Relaxed structures: AlIn3Sb2Bi2

A uniaxial stress strained AlIn3Sb2Bi2 along [010]. Positive strain is tensile. Indices refer to the conventional cell of the ordered crystal (Fmm2). The atoms and the rest of the lattice relaxed, so that the only stress is the imposed one.

AlIn3Sb2Bi2 (Fmm2), relaxed in PBE (VASP):
{"group": "Fmm2", "cell": {"a": 9.644, "b": 9.682, "c": 10.162}, "sites": [["Al", "4a", 0, 0, 0.2413], ["Bi", "8d", 0.2293, 0, 0.4335], ["In", "4a", 0, 0, 0.754], ["In", "8b", 0.25, 0.25, 0.2479], ["Sb", "8c", 0, 0.233, 0.071]]}

AlIn3Sb2Bi2 (Fmm2), -2% uniaxial strain along [010], relaxed in PBE (VASP):
{"group": "Fmm2", "cell": {"a": 9.487, "b": 9.715, "c": 10.282}, "sites": [["Al", "4a", 0, 0, 0.2556], ["Bi", "8c", 0, 0.2295, 0.0674], ["In", "4a", 0, 0, 0.7432], ["In", "8b", 0.25, 0.25, 0.2552], ["Sb", "8d", 0.234, 0, 0.4281]]}

AlIn3Sb2Bi2 (Fmm2), -1% uniaxial strain along [010], relaxed in PBE (VASP):
{"group": "Fmm2", "cell": {"a": 9.584, "b": 9.683, "c": 10.214}, "sites": [["Al", "4a", 0, 0, 0.2571], ["Bi", "8c", 0, 0.2294, 0.0668], ["In", "4a", 0, 0, 0.7444], ["In", "8b", 0.25, 0.25, 0.2538], ["Sb", "8d", 0.2335, 0, 0.4287]]}

AlIn3Sb2Bi2 (Fmm2), +1% uniaxial strain along [010], relaxed in PBE (VASP):
{"group": "Fmm2", "cell": {"a": 9.61, "b": 9.777, "c": 10.109}, "sites": [["Al", "4a", 0, 0, 0.2399], ["Bi", "8d", 0.2294, 0, 0.4338], ["In", "4a", 0, 0, 0.7521], ["In", "8b", 0.25, 0.25, 0.2495], ["Sb", "8c", 0, 0.2324, 0.0707]]}

AlIn3Sb2Bi2 (Fmm2), +2% uniaxial strain along [010], relaxed in PBE (VASP):
{"group": "Fmm2", "cell": {"a": 9.575, "b": 9.874, "c": 10.052}, "sites": [["Al", "4a", 0, 0, 0.2384], ["Bi", "8d", 0.2294, 0, 0.4341], ["In", "4a", 0, 0, 0.7502], ["In", "8b", 0.25, 0.25, 0.2511], ["Sb", "8c", 0, 0.2317, 0.0705]]}

AlIn3Sb2Bi2 (Fmm2), +2% uniaxial strain along [010], other dimensions held, relaxed in PBE (VASP):
{"group": "Fmm2", "cell": {"a": 9.646, "b": 9.874, "c": 10.162}, "sites": [["Al", "4a", 0, 0, 0.2392], ["Bi", "8d", 0.2293, 0, 0.4319], ["In", "4a", 0, 0, 0.7514], ["In", "8b", 0.25, 0.25, 0.2501], ["Sb", "8c", 0, 0.2321, 0.0727]]}
